Relaxed structures: FeNiB2

Films of FeNiB2 with (010) faces were cut to different thicknesses. Each has the bulk's composition, and bare surfaces. Indices refer to the conventional cell of the ordered crystal (Pmn21). The in-plane lattice was held at the bulk's, and all atoms relaxed.

The (010) surface of FeNiB2 (Pmn21), 20.8 Å film, relaxed in PBE (doubtful):
32
Lattice="3.9596 0 0 0 3.0744 0 0 0 33.0154" pbc="T T F"
Ni 2.511 0 6.691
B 0.508 0 7.307
B 3.551 1.537 7.501
Fe 1.462 1.537 8.329
Fe 3.449 0 9.102
B 1.496 0 9.778
B 2.461 1.537 10.121
Ni 0.482 1.537 10.932
Ni 2.457 0 11.705
B 0.478 0 12.494
B 3.478 1.537 12.849
Fe 1.463 1.537 13.549
Fe 3.445 0 14.275
B 1.5 0 14.97
B 2.459 1.537 15.325
Ni 0.478 1.537 16.123
Ni 2.458 0 16.893
B 0.479 0 17.691
B 3.48 1.537 18.045
Fe 1.465 1.537 18.74
Fe 3.442 0 19.466
B 1.498 0 20.167
B 2.458 1.537 20.522
Ni 0.477 1.537 21.311
Ni 2.462 0 22.084
B 0.481 0 22.894
B 3.475 1.537 23.237
Fe 1.469 1.537 23.913
Fe 3.442 0 24.686
B 1.571 0 25.514
B 2.487 1.537 25.708
Ni 0.532 1.537 26.324
